Relaxed structures from a DFT study of GaN (P63mc) with Si on 1.39% of the Ga sites (6.1×10²⁰ cm⁻³); periodic array of neutral dopants, at the undoped r2SCAN lattice

They can include metastable forms, forms that only their symmetry keeps from distorting, and reference structures, such as a clean host or a free molecule. Many lattices were held, and may come from another functional.

A doped cell (71 Ga, 72 N and 1 Si atoms), relaxed in r2SCAN on the undoped crystal's lattice:
144
Lattice="0 11.0292 0 -9.5516 5.5146 0 0 0 15.5533" pbc="T T T"
Ga -3.181 1.837 0.003
Ga -7.96 4.599 0.003
Ga -1.589 4.593 0.003
Ga -6.371 7.352 0.003
Ga -3.184 7.353 -0.001
Ga -7.962 10.108 0.003
Ga -1.591 10.113 0.003
Ga -6.368 12.867 -0.001
N 0 1.838 1.936
N -3.172 1.834 1.97
N -7.962 4.607 1.97
N -4.776 4.596 1.954
N -1.583 4.587 1.97
N -6.379 7.349 1.97
N -3.184 7.353 1.959
N 0 7.353 1.954
N -7.969 10.102 1.97
N -4.776 10.11 1.954
N -1.589 10.122 1.97
N -6.368 12.867 1.959
Ga -1.574 0.929 2.589
Ga -6.368 3.679 2.589
Ga -3.188 3.679 2.589
Ga 0 3.656 2.589
Ga -7.978 6.444 2.589
Ga -4.778 6.433 2.589
Ga -1.59 6.432 2.589
Ga -6.364 9.193 2.589
Ga -3.183 9.193 2.589
Ga 0 9.187 2.589
Ga -7.961 11.947 2.589
Ga -4.773 11.948 2.589
N -6.386 3.695 4.546
N -3.19 3.68 4.544
N -4.801 6.441 4.546
N -1.586 6.408 4.546
N -6.362 9.194 4.544
N -3.165 9.209 4.546
N 0 9.184 4.544
N -7.966 11.923 4.546
N -4.751 11.955 4.546
N -1.454 0.999 4.599
N 0 3.517 4.599
N -8.098 6.513 4.599
Si 0 1.838 5.186
Ga -3.172 1.857 5.194
Ga -4.785 4.601 5.188
Ga -1.602 4.576 5.194
Ga 0 7.342 5.188
Ga -6.379 7.371 5.194
Ga -3.184 7.353 5.182
Ga -7.949 10.091 5.194
Ga -4.767 10.115 5.188
Ga -1.57 10.111 5.194
Ga -6.368 12.867 5.182
Ga -7.981 15.625 5.194
N 0 1.838 6.97
N -3.18 1.841 7.136
N -7.964 4.597 7.136
N -4.778 4.597 7.137
N -1.592 4.591 7.136
N -6.371 7.355 7.136
N -3.184 7.353 7.132
N 0 7.351 7.137
N -7.959 10.106 7.136
N -4.774 10.111 7.137
N -1.588 10.112 7.136
N -6.368 12.867 7.132
Ga -6.367 3.675 7.779
Ga -3.19 3.68 7.784
Ga 0 3.681 7.759
Ga -7.955 6.431 7.759
Ga -4.774 6.434 7.779
Ga -1.593 6.435 7.779
Ga -6.362 9.194 7.784
Ga -3.185 9.19 7.779
Ga 0 9.184 7.784
Ga -7.959 11.95 7.779
Ga -4.778 11.948 7.779
Ga -1.596 11.946 7.759
N -1.581 0.925 9.705
N -6.369 3.677 9.729
N -3.186 3.677 9.73
N 0 3.664 9.705
N -7.971 6.44 9.705
N -4.777 6.435 9.729
N -1.592 6.432 9.729
N -6.366 9.192 9.73
N -3.182 9.192 9.729
N 0 9.189 9.73
N -7.96 11.946 9.729
N -4.774 11.949 9.729
Ga -3.181 1.839 10.364
Ga 0 1.838 10.374
Ga -7.961 4.597 10.364
Ga -4.778 4.597 10.373
Ga -1.591 4.593 10.364
Ga -6.37 7.353 10.364
Ga -3.184 7.353 10.372
Ga 0 7.35 10.373
Ga -7.96 10.108 10.364
Ga -4.774 10.111 10.373
Ga -1.59 10.112 10.364
Ga -6.368 12.867 10.372
N -3.182 1.837 12.317
N 0 1.838 12.321
N -7.96 4.598 12.317
N -4.775 4.595 12.326
N -1.59 4.594 12.317
N -6.37 7.352 12.317
N -3.184 7.353 12.325
N 0 7.353 12.326
N -7.961 10.109 12.317
N -4.776 10.11 12.326
N -1.592 10.112 12.317
N -6.368 12.867 12.325
Ga -6.37 3.677 12.962
Ga -3.182 3.675 12.961
Ga 0 3.678 12.959
Ga -7.958 6.433 12.959
Ga -4.777 6.435 12.962
Ga -1.592 6.432 12.962
Ga -6.37 9.19 12.961
Ga -3.182 9.192 12.962
Ga 0 9.193 12.961
Ga -7.959 11.946 12.962
Ga -4.774 11.95 12.962
Ga -1.594 11.947 12.959
N -1.593 0.919 14.914
N -6.371 3.677 14.919
N -3.182 3.675 14.92
N 0 3.677 14.914
N -7.959 6.433 14.914
N -4.778 6.436 14.919
N -1.593 6.43 14.919
N -6.37 9.19 14.92
N -3.181 9.192 14.919
N 0 9.194 14.92
N -7.959 11.945 14.919
N -4.773 11.951 14.919
Ga 0 1.838 15.535
Ga -4.776 4.596 15.549
Ga 0 7.352 15.549
Ga -4.775 10.11 15.549
